Mn3Co4Al (Cmmm)

This crystal was built from Mn3Co4Al (I4/mmm) by rearranging the Al and Mn atoms into a pattern of space group Cmmm.

Structure relaxed by r2SCAN in the program VASP. Relaxed separately: PBEsol (VASP) and the machine-learned potential PET-OMat-S.

Computing times, on virtual CPUs of a shared Intel Xeon server
Method | k-points | One run
r2SCAN (VASP) | 7×6×7 | not given
r2SCAN (GPAW) | 7×6×7 | 33 min on 8 CPUs
PBEsol (VASP) | 7×6×7 | not given
PET-OMat-S | n/a | under 1 s on 1 CPU
PBEsol+DMFT (w2dynamics) | 6×6×6 | not given
One run is the wall time to compute the 16-atom cell from scratch, at fixed geometry with those k-points, plus any analysis of its bands, orbitals and charges, which differs between methods. DMFT's k-points and times are for primitive cells, which can have fewer atoms, and one run covers its bands and all the iterations of its loop.

r2SCAN tends to overstate a metal's moments. The formation energy's elemental references include antiferromagnetic fcc Mn. The density of states is a broadened average over interpolated bands, and can be 20% or more from the value at the Fermi level itself. The spins were started parallel, and another order may lie lower.

The crystal is orthorhombic, Cmmm (No. 65), with a = 5.659 Å, b = 11.360 Å, c = 5.675 Å. Its sites are Al 4j (0, 0.3738, 1/2); Mn 4i (0, 0.1251, 0), 4i (0, 0.3760, 0), 4j (0, 0.1264, 1/2); Co 8m (1/4, 1/4, 0.244), 8o (0.247, 0, 0.248).

Formation energy (eV/atom): r2SCAN gives −0.258, PBEsol gives −0.165, PET-OMat-S gives −0.209
Spin moment per atom (μB): r2SCAN gives 1.51, PBEsol gives 1.50
Volume per atom (Å³): r2SCAN gives 11.40, PBEsol gives 11.10, PET-OMat-S gives 11.51
Bulk modulus (GPa): PET-OMat-S gives 200
Density of states within 0.4 eV of E_F (states/eV per atom): r2SCAN gives 0.73, PBEsol gives 0.69

It has no band gap in r2SCAN, and the states at the Fermi level are mainly Co d and Mn d. Dynamical mean-field theory (PBEsol+DMFT in w2dynamics; U = 7.3 eV and J = 0.88 eV on Co d; U = 6 eV and J = 0.76 eV on Mn d) describes the paramagnet at 600 K. Such results depend on U and J. The paramagnet is a bad metal, in which d electrons of Mn scatter too strongly to form quasiparticles, so it has no mass enhancement. It has unscreened d moments of up to 3.2 μB.

At 0 K, PET-OMat-S finds no imaginary vibration at the zone centre. In r2SCAN another ordering, of space group Cmcm, lies 11 meV/atom lower.